SnSiC2 (P3m1)

SnSiC2 was modelled from SnSiC2 (P3m1; itself made from SiC by substitution) by rearranging the Si and Sn atoms into a pattern of space group P3m1.

Structure relaxed by PBEsol in the program VASP. Also run on that structure: the hybrid HSE06 (VASP). Relaxed separately: the machine-learned potential PET-OMAD-S+D3(BJ).

Computing times, on virtual CPUs of a shared server
Method | k-points | One run
PBEsol (VASP) | 9×9×1 | not given
MS2 (GPAW) | 9×9×1 | 4.9 min on 4 CPUs
HSE06 (VASP) | 5×5×1 | not given
PET-OMAD-S+D3(BJ) | n/a | under 1 s on 1 CPU
One run is the wall time to compute the 16-atom cell from scratch, at fixed geometry with those k-points, plus any analysis of its bands, orbitals and charges, which differs between methods.

The HSE06 k-mesh misses a band edge, which was reached by a step of 0.24 eV along the PBEsol bands. The formation energy's elemental references include diamond-cubic C.

The crystal is trigonal (P3m1). Its primitive cell in fractional coordinates:
a, b, c = 3.319, 3.319, 21.898 Å; α, β, γ = 90°, 90°, 120°
C 0 0 0.1115
C 0 0 0.6376
C 0.6667 0.3333 0.3617
C 0.6667 0.3333 0.8871
C 0.3333 0.6667 0.2505
C 0.3333 0.6667 0.7479
C 0.3333 0.6667 0.4983
C 0.3333 0.6667 0.9992
Si 0.6667 0.3333 0.2767
Si 0.3333 0.6667 0.6633
Si 0 0 0.0266
Si 0.3333 0.6667 0.913
Sn 0.6667 0.3333 0.7867
Sn 0.3333 0.6667 0.1503
Sn 0 0 0.537
Sn 0.3333 0.6667 0.4004

Property | Method and value
Band gap (eV) | PBEsol gives 1.00, HSE06 gives 1.95
Formation energy (eV/atom) | PBEsol gives 0.401, PET-OMAD-S+D3(BJ) gives 0.360
Volume per atom (Å³) | PBEsol gives 13.06, PET-OMAD-S+D3(BJ) gives 12.83
Bulk modulus (GPa) | PET-OMAD-S+D3(BJ) gives 171

In PBEsol the gap is indirect; the valence edge is mainly C p; the conduction edge is mainly Si p and C s.

At 0 K, PET-OMAD-S+D3(BJ) finds no imaginary vibration in a supercell of 64 atoms. In PBEsol another ordering, of space group P63mc, lies 3 meV/atom lower.